In3MnF6 (P4/mnc)

The starting structure is that of ScTl3F6 (P4/mnc), with Sc replaced by Mn, and Tl replaced by In.

Method
VASP relaxed the atoms and the lattice in PBE+U, with PBE PAW potentials (F, Mn_pv, In_d), a 520 eV cutoff, Gaussian smearing of 0.05 eV, U = 3.9 eV on Mn d and 4×4×3 k-points along the computed cell's own vectors. r2SCAN was run once at that geometry, with no U, from the same starting spins. The spins are collinear and spin–orbit coupling is left out, so no moment has an orbital part. An atom's moment is the part within a sphere round it, so the atoms' moments needn't add up to the cell's. In a test, such moments on V to Ni lay typically 0.2 to 0.4 μB from measured ordered moments. In a test, a search of spin orders like the one below ended with antiparallel spins for three in four known antiferromagnets, and with parallel ones for seven in eight ferromagnets.

Computing times, on virtual CPUs of a shared server
Method | k-points | Work | Runs | Total CPU time
PBE+U (VASP) | 4×4×3 | 1 cell of 20 atoms, relaxed | 3 | 69 min
r2SCAN (VASP) | 4×4×3 | 1 cell of 20 atoms, fixed geometry | 1 | 76 min
A total includes any relaxation, mostly from another method's geometry, and further runs for band edges, spin states, other properties or references, whose cells and meshes can differ.

A machine-learned potential finds that the relaxed structure, once disturbed, distorts and gains about 58 meV per atom or more. The PBE+U formation energy is against the pure elements, each relaxed by the same method but with no U on Mn. It includes the fitted corrections of Wang et al. (2021) that the Materials Project uses: −0.462 eV for each F and −1.668 eV for each Mn. In a test on known compounds, such values lay typically 0.05 eV per atom from measured enthalpies, and over 0.18 in one case of ten. It doesn't show whether the crystal is stable against other compounds.

Structure
The crystal is tetragonal (P4/mnc). Its 20-atom cell in JSON:
{"lattice_angstrom": [[6.2332, 0.0, 0.0], [0.0, 6.2332, 0.0], [0.0, 0.0, 8.9387]], "species": ["F", "F", "F", "F", "F", "F", "F", "F", "F", "F", "F", "F", "Mn", "Mn", "In", "In", "In", "In", "In", "In"], "fractional": [[0.1939, 0.2826, 0.0], [0.8061, 0.7174, 0.0], [0.7174, 0.1939, 0.0], [0.3061, 0.7826, 0.5], [0.2826, 0.8061, 0.0], [0.6939, 0.2174, 0.5], [0.7826, 0.6939, 0.5], [0.2174, 0.3061, 0.5], [0.0, 0.0, 0.2387], [0.0, 0.0, 0.7613], [0.5, 0.5, 0.2613], [0.5, 0.5, 0.7387], [0.0, 0.0, 0.0], [0.5, 0.5, 0.5], [0.0, 0.5, 0.25], [0.0, 0.5, 0.75], [0.5, 0.0, 0.25], [0.5, 0.0, 0.75], [0.0, 0.0, 0.5], [0.5, 0.5, 0.0]]}

Spin moments in μB, in the same order of atoms:
PBE+U: −0.03 −0.03 −0.03 −0.03 −0.03 −0.03 −0.03 −0.03 −0.03 −0.03 −0.03 −0.03 4.60 4.60 −0.03 −0.03 −0.03 −0.03 −0.36 −0.36
r2SCAN: −0.02 −0.02 −0.02 −0.02 −0.02 −0.02 −0.02 −0.02 −0.02 −0.02 −0.02 −0.02 4.52 4.52 −0.02 −0.02 −0.02 −0.02 −0.37 −0.37

Results
Property | Method and value
Net spin moment of the 20-atom cell | PBE+U gives 8.00 μB, r2SCAN gives 8.00 μB
Formation energy | PBE+U gives −2.315 eV/atom
Volume | PBE+U gives 17.36 Å³ per atom

In PBE+U the state given has antiparallel spins that don't cancel, and a gap at the computed k-points. Its spins started with sizes of 5 μB on Mn. The crystal was first relaxed from a start with parallel spins, and one other pattern of signs was then tried at that geometry. The first state is the one given. The other had antiparallel spins that cancel, and lay 73 meV per atom of Mn above it. An order that wasn't tried may lie lower. The relaxation kept the symmetry of the atoms and their starting spins. Any distortions of under 0.02 Å were then averaged out.